Trigonal BaTiV2O8 from first principles

The starting structure is a calculated one, made by putting other elements into a structure from the Materials Project or the Crystallography Open Database and relaxing it with the learned potential PET-OMat.

Our DFT code relaxed the cell in HSE06, with our DFT code's soft PAW datasets, plane waves to 420 eV, Gaussian smearing of 0.02 eV. That geometry also served for G0W0@r2SCAN (VASP). A copy was also relaxed with r2SCAN (our DFT code).

Computing times, on virtual CPUs of a shared Intel Xeon server
Method | k-points | One run
HSE06 (our DFT code) | 6×6×4 | 70 s on 4 CPUs
r2SCAN (our DFT code) | 6×6×4 | 52 s on 1 CPU
r2SCAN+D3(BJ) (our DFT code) | 6×6×4 | 27 s on 1 CPU
G0W0@r2SCAN (VASP) | 4×4×3 | not given
One run is the wall time to compute the 12-atom cell from scratch, at fixed geometry with those k-points, plus any analysis of its bands, orbitals and charges, which differs between methods.

The G0W0@r2SCAN gap is rough, as its basis and k-mesh aren't fully converged.

Property | Method and value
Band gap (eV) | HSE06 gives 3.83, G0W0@r2SCAN gives 4.28, r2SCAN gives 2.67
Formation energy (eV/atom) | HSE06 gives −2.867, r2SCAN gives −2.980
Volume per atom (Å³) | HSE06 gives 15.54, r2SCAN gives 15.56
Harmonic-mean electron mass (m_e) | r2SCAN gives 1.089

In HSE06 the gap is direct.

At 0 K, PBEsol in our DFT code finds no imaginary vibration at the zone centre, though the machine-learned potential SevenNet-0 finds it unstable, with imaginary vibration at the zone centre (down to 44i cm⁻¹).

The crystal is trigonal (P-3m1). Its primitive cell in extended XYZ format, in Å:
12
Lattice="5.4926 0 0 -2.7463 4.7567 0 0 0 7.1384" pbc="T T T"
O 0 3.171 0.253
O 2.746 1.586 6.886
O -1.42 3.991 2.388
O 4.166 0.766 4.75
O 0 1.532 2.388
O 2.746 3.225 4.75
O 1.42 3.991 2.388
O 1.326 0.766 4.75
Ti 0 0 3.569
V 0 3.171 1.88
V 2.746 1.586 5.258
Ba 0 0 0